Relaxed structures: LaNiBP

Films of LaNiBP with (100) faces were cut to different thicknesses. Each has the bulk's composition, and bare surfaces. Indices refer to the conventional cell of the ordered crystal (P4/nmm). The in-plane lattice was held at the bulk's, and all atoms relaxed.

The (100) surface of LaNiBP (P4/nmm), 6.0 Å film, relaxed in PBEsol:
12
Lattice="4.0313 0 0 0 7.8754 0 0 0 17.0314" pbc="T T F"
P 2.016 6.51 6.263
La 2.016 1.612 6.54
B 2.016 4.699 6.696
Ni 0 4.058 6.837
P 0 1.199 8.516
B 0 3.121 8.516
Ni 2.016 3.887 8.516
La 0 6.315 8.516
Ni 0 4.058 10.194
B 2.016 4.699 10.336
La 2.016 1.612 10.491
P 2.016 6.51 10.768

The (100) surface of LaNiBP (P4/nmm), 8.1 Å film, relaxed in PBEsol:
16
Lattice="4.0313 0 0 0 7.8754 0 0 0 19.0471" pbc="T T F"
P 2.016 6.509 6.238
La 2.016 1.639 6.473
B 2.016 4.69 6.7
Ni 0 4.025 6.866
La 0 6.317 8.435
P 0 1.279 8.452
B 0 3.201 8.606
Ni 2.016 3.918 8.595
B 2.016 4.675 10.441
Ni 0 3.957 10.452
La 2.016 1.558 10.612
P 2.016 6.596 10.595
Ni 2.016 3.85 12.182
B 0 3.186 12.347
La 0 6.236 12.574
P 0 1.366 12.809

The (100) surface of LaNiBP (P4/nmm), 10.1 Å film, relaxed in PBEsol:
20
Lattice="4.0313 0 0 0 7.8754 0 0 0 21.0628" pbc="T T F"
P 2.016 6.493 6.202
La 2.016 1.676 6.471
B 2.016 4.696 6.747
Ni 0 4.016 6.914
P 0 1.271 8.41
La 0 6.319 8.389
Ni 2.016 3.922 8.644
B 0 3.186 8.657
La 2.016 1.547 10.531
Ni 0 3.94 10.531
B 2.016 4.607 10.531
P 2.016 6.528 10.531
B 0 3.186 12.405
Ni 2.016 3.922 12.418
P 0 1.271 12.652
La 0 6.319 12.674
Ni 0 4.016 14.149
B 2.016 4.696 14.316
La 2.016 1.676 14.592
P 2.016 6.493 14.861

The (100) surface of LaNiBP (P4/nmm), 12.1 Å film, relaxed in PBEsol:
24
Lattice="4.0313 0 0 0 7.8754 0 0 0 23.0785" pbc="T T F"
P 2.016 6.484 6.191
La 2.016 1.685 6.426
B 2.016 4.693 6.768
Ni 0 3.986 6.954
P 0 1.3 8.373
La 0 6.333 8.364
B 0 3.203 8.717
Ni 2.016 3.948 8.687
La 2.016 1.565 10.494
P 2.016 6.557 10.478
Ni 0 3.957 10.581
B 2.016 4.641 10.59
B 0 3.235 12.489
Ni 2.016 3.918 12.497
P 0 1.318 12.601
La 0 6.31 12.585
Ni 0 3.927 14.391
B 2.016 4.673 14.362
La 2.016 1.542 14.714
P 2.016 6.576 14.706
Ni 2.016 3.889 16.125
B 0 3.182 16.311
La 0 6.191 16.652
P 0 1.391 16.888
